Li4Cu3 (I4/mmm)

This crystal was modelled from Au4Cu3 (I4/mmm) by replacing Au by Zn, then replacing Zn by Li.

We optimised the atoms and lattice with plane-wave PBEsol, keeping the symmetry. For comparison we relaxed it with the hybrid HSE06, the machine-learned potential PET-OMat-S and r2SCAN.

Computing times, on virtual CPUs of a shared AMD EPYC server
Method | k-points | One run
PBEsol | 13×13×13 | 48 s on 1 CPU
r2SCAN | 13×13×13 | 43 s on 1 CPU
HSE06 | 11×11×11 | 37 s on 16 CPUs
HSE12s | 11×11×11 | 32 s on 16 CPUs
PET-OMat-S | n/a | under 1 s on 1 CPU
One run is the wall time to compute the 7-atom cell from scratch, at fixed geometry with those k-points, plus any analysis of its bands, orbitals and charges, which differs between methods.

The cell's proportions changed by 60% as it relaxed. HSE06 tends to make a metal's bands too wide and its moments too large, so a GGA is often nearer to measurement. The density of states is a broadened average over interpolated bands, and can be 20% or more from the value at the Fermi level itself.

The crystal is tetragonal (I4/mmm). Its primitive cell in POSCAR format:
Li4Cu3
1.0
-1.8424 0 1.8424
-1.8424 0 -1.8424
0 -14.0703 1.8424
Cu Li
3 4
Direct
0 0 0
0.2798 0.7202 0.4403
0.7202 0.2798 0.5597
0.1541 0.8459 0.6918
0.8459 0.1541 0.3082
0.4343 0.5657 0.1315
0.5657 0.4343 0.8685

Property | PBEsol | HSE06 | PET-OMat-S | r2SCAN
Formation energy (eV/atom) | 0.028 | 0.008 | −0.016 | 0.037
Volume per atom (Å³) | 13.65 | 14.54 | 14.03 | 13.96
Bulk modulus (GPa) | n/a | n/a | 35 | n/a
Density of states at E_F (states/eV per atom) | 0.36 | 0.31 | n/a | 0.34
Highest phonon at Γ (cm⁻¹) | 365 | n/a | 370 | 358

It has no band gap in PBEsol. It has none in HSE06 or HSE12s either.

At 0 K, PBEsol finds no imaginary vibration at the zone centre. In PBEsol it is unstable against its elements.